Crystal record: Hf5AgIn4 (P4/mmm)

The starting structure is a calculated one from the Alexandria database (agm006116184).

How was it computed?
Structure relaxed by r2SCAN in the program VASP. Also run on that structure: the hybrid HSE06 (VASP). Relaxed separately: PBEsol (VASP) and the machine-learned potential PET-OMat-S.

Computing times, on virtual CPUs of a shared Intel Xeon server
Method | k-points | One run
r2SCAN (VASP) | 10×10×2 | 13 min on 12 CPUs
PBEsol (VASP) | 10×10×2 | 3.6 min on 4 CPUs
r2SCAN+rVV10 (VASP) | 10×10×2 | 30 min on 4 CPUs
HSE06 (VASP) | 10×10×2 | 33 min on 16 CPUs
PET-OMat-S | n/a | under 1 s on 1 CPU
One run is the wall time to compute the 10-atom cell from scratch, at fixed geometry with those k-points, plus any analysis of its bands, orbitals and charges, which differs between methods. HSE06 (VASP) takes its exact exchange from every second k-point along each axis.

HSE06 tends to make a metal's bands too wide and its moments too large, so a GGA is often nearer to measurement. The density of states is a broadened average over interpolated bands, and can be 20% or more from the value at the Fermi level itself.

Where are the atoms?
The crystal is tetragonal (P4/mmm). Its primitive cell in POSCAR format:
Hf5AgIn4
1.0
3.0894 0 0
0 3.0894 0
0 0 21.8427
Ag In Hf
1 4 5
Direct
0.5 0.5 0.5
0.5 0.5 0.1024
0.5 0.5 0.8976
0.5 0.5 0.3063
0.5 0.5 0.6937
0 0 0
0 0 0.2047
0 0 0.7953
0 0 0.4078
0 0 0.5922

What is known of its stability?
At 0 K, PET-OMat-S finds no imaginary vibration in a supercell of 40 atoms.

What does the calculation predict?
Method | Formation energy (eV/atom) | Volume per atom (Å³) | Bulk modulus (GPa) | Density of states at E_F (states/eV per atom)
r2SCAN | −0.188 | 20.85 | n/a | 0.56
HSE06 | n/a | n/a | n/a | 0.41
PBEsol | −0.188 | 20.33 | n/a | 0.61
PET-OMat-S | −0.124 | 21.24 | 98 | n/a

It has no band gap in r2SCAN, and the states at the Fermi level are mainly Hf d. It has none in HSE06 either.